Orthorhombic NdCoAl4 from first principles

The starting structure is Materials Project mp-12896.

Method
VASP relaxed the atoms and the lattice in PBE, with PBE PAW potentials (Al, Co, Nd_3), a 520 eV cutoff, Gaussian smearing of 0.1 eV and 4×7×4 k-points along the computed cell's own vectors. The spins are collinear and spin–orbit coupling is left out, so no moment has an orbital part. An atom's moment is the part within a sphere round it, so the atoms' moments needn't add up to the cell's.

Computing times, on virtual CPUs of a shared server
Method | k-points | Work | Runs | Total CPU time
PBE (VASP) | 4×7×4 | 1 cell of 12 atoms, relaxed | 6 | 3.6 h
A total includes any relaxation, mostly from another method's geometry, and further runs for band edges, spin states, other properties or references, whose cells and meshes can differ.

The 4f electrons of Nd are frozen in the core, as in Nd³⁺, so no computed moment includes theirs. By Hund's rules the free ion has 3.27 μB, from spin and orbit together, and a crystal's field can lower that. The PBE formation energy is against the pure elements, each relaxed by the same method, and has no fitted corrections. In a test on known compounds, such values lay typically 0.05 eV per atom from measured enthalpies, and over 0.18 in one case of ten. It doesn't show whether the crystal is stable against other compounds.

Results
Property | Method and value
Net spin moment of the 12-atom cell, without the 4f electrons of Nd | PBE gives 0.00 μB
Formation energy | PBE gives −0.514 eV/atom
Volume | PBE gives 17.76 Å³ per atom

In PBE the state given has no atom with a moment of 0.1 μB or more, and no gap or one of under 0.1 eV. Its spins started with sizes of 2.5 μB on Co. The crystal was first relaxed from a start with parallel spins, and two other patterns of signs were then tried at that geometry. Both ended with much the same moments as the first. An order that wasn't tried may lie lower. The relaxation kept the symmetry of the atoms and their starting spins. Any distortions of under 0.02 Å were then averaged out.

Structure
The crystal is orthorhombic (Pmma). Its 12-atom cell in extended XYZ format, in Å:
12
Lattice="7.6846 0 0 0 4.0304 0 0 0 6.8808" pbc="T T T"
Al 3.842 0 0
Al 0 0 0
Al 5.763 2.015 0.29
Al 1.921 2.015 6.591
Al 0.539 2.015 2.063
Al 7.146 2.015 4.818
Al 3.304 2.015 2.063
Al 4.381 2.015 4.818
Co 5.763 0 5.608
Co 1.921 0 1.272
Nd 5.763 0 2.644
Nd 1.921 0 4.237

Spin moments in μB, without the 4f electrons of Nd, in the same order of atoms:
PBE: 0.00 0.00 0.00 0.00 0.00 0.00 0.00 0.00 0.00 0.00 0.00 0.00